Relaxed structures: Ta2NbN3

In Ta2NbN3, every Ta atom was replaced by V, Zr or Mo. Each began in the structure of Ta2NbN3, and the atoms and the lattice relaxed within its symmetry.

Ta2NbN3 (P-6), relaxed in LAK (VASP):
{"group": "P-6", "cell": {"a": 5.251, "c": 2.947}, "sites": [["N", "3j", 0.0585, 0.338, 0], ["Nb", "1b", 0, 0, 0.5], ["Ta", "1d", "1/3", "2/3", 0.5], ["Ta", "1e", "2/3", "1/3", 0]]}

V2NbN3 (P-6), relaxed in r2SCAN (VASP):
{"group": "P-6", "cell": {"a": 5.008, "c": 2.786}, "sites": [["N", "3j", 0.049, 0.3449, 0], ["Nb", "1b", 0, 0, 0.5], ["V", "1d", "1/3", "2/3", 0.5], ["V", "1e", "2/3", "1/3", 0]]}

V2NbN3 (P-6), relaxed in PBEsol (VASP):
{"group": "P-6", "cell": {"a": 4.976, "c": 2.767}, "sites": [["N", "3j", 0.0509, 0.346, 0], ["Nb", "1b", 0, 0, 0.5], ["V", "1d", "1/3", "2/3", 0.5], ["V", "1e", "2/3", "1/3", 0]]}

V2NbN3 (P-6), relaxed in LAK (VASP):
{"group": "P-6", "cell": {"a": 5.054, "c": 2.816}, "sites": [["N", "3j", 0.0486, 0.3443, 0], ["Nb", "1b", 0, 0, 0.5], ["V", "1d", "1/3", "2/3", 0.5], ["V", "1e", "2/3", "1/3", 0]]}

Zr2NbN3 (P-6), relaxed in r2SCAN (VASP):
{"group": "P-6", "cell": {"a": 5.37, "c": 3.006}, "sites": [["N", "3j", 0.0665, 0.3234, 0], ["Nb", "1b", 0, 0, 0.5], ["Zr", "1d", "1/3", "2/3", 0.5], ["Zr", "1e", "2/3", "1/3", 0]]}

Zr2NbN3 (P-6), relaxed in PBEsol (VASP):
{"group": "P-6", "cell": {"a": 5.339, "c": 2.974}, "sites": [["N", "3j", 0.0658, 0.3229, 0], ["Nb", "1b", 0, 0, 0.5], ["Zr", "1d", "1/3", "2/3", 0.5], ["Zr", "1e", "2/3", "1/3", 0]]}

Zr2NbN3 (P-6), relaxed in LAK (VASP):
{"group": "P-6", "cell": {"a": 5.409, "c": 3.046}, "sites": [["N", "3j", 0.0666, 0.324, 0], ["Nb", "1b", 0, 0, 0.5], ["Zr", "1d", "1/3", "2/3", 0.5], ["Zr", "1e", "2/3", "1/3", 0]]}

Mo2NbN3 (P-6), relaxed in PBEsol (VASP):
{"group": "P-6", "cell": {"a": 5.108, "c": 2.873}, "sites": [["Mo", "1d", "1/3", "2/3", 0.5], ["Mo", "1e", "2/3", "1/3", 0], ["N", "3j", 0.0538, 0.3362, 0], ["Nb", "1b", 0, 0, 0.5]]}

Mo2NbN3 (P-6), relaxed in LAK (VASP):
{"group": "P-6", "cell": {"a": 5.189, "c": 2.926}, "sites": [["Mo", "1d", "1/3", "2/3", 0.5], ["Mo", "1e", "2/3", "1/3", 0], ["N", "3j", 0.0496, 0.3339, 0], ["Nb", "1b", 0, 0, 0.5]]}

Mo2NbN3 (P-6), held on the lattice of Ta2NbN3, relaxed in r2SCAN (VASP):
{"group": "P-6", "cell": {"a": 5.215, "c": 2.915}, "sites": [["Mo", "1d", "1/3", "2/3", 0.5], ["Mo", "1e", "2/3", "1/3", 0], ["N", "3j", 0.0493, 0.3347, 0], ["Nb", "1b", 0, 0, 0.5]]}

Mo2NbN3 (P-6), held on the lattice of Ta2NbN3, relaxed in PBEsol (VASP):
{"group": "P-6", "cell": {"a": 5.188, "c": 2.896}, "sites": [["Mo", "1d", "1/3", "2/3", 0.5], ["Mo", "1e", "2/3", "1/3", 0], ["N", "3j", 0.0514, 0.3359, 0], ["Nb", "1b", 0, 0, 0.5]]}

Mo2NbN3 (P-6), held on the lattice of Ta2NbN3, relaxed in LAK (VASP):
{"group": "P-6", "cell": {"a": 5.252, "c": 2.947}, "sites": [["Mo", "1d", "1/3", "2/3", 0.5], ["Mo", "1e", "2/3", "1/3", 0], ["N", "3j", 0.0475, 0.3333, 0], ["Nb", "1b", 0, 0, 0.5]]}
